Relaxed structures: Fe3Al

In Fe3Al, every Fe atom was replaced by Cr, Mn or Ni. Each began in the structure of Fe3Al, and the atoms and the lattice relaxed within its symmetry.

Fe3Al (Fm-3m), spin-polarized, relaxed in AM05 (SIESTA):
{"group": "Fm-3m", "cell": {"a": 5.669}, "sites": [["Al", "4b", 0, 0, 0.5], ["Fe", "4a", 0, 0, 0], ["Fe", "8c", 0.25, 0.25, 0.25]]}

Ni3Al (Fm-3m), unstable to distortion according to a learned potential, relaxed in AM05 (SIESTA):
{"group": "Fm-3m", "cell": {"a": 5.598}, "sites": [["Al", "4b", 0, 0, 0.5], ["Ni", "4a", 0, 0, 0], ["Ni", "8c", 0.25, 0.25, 0.25]]}
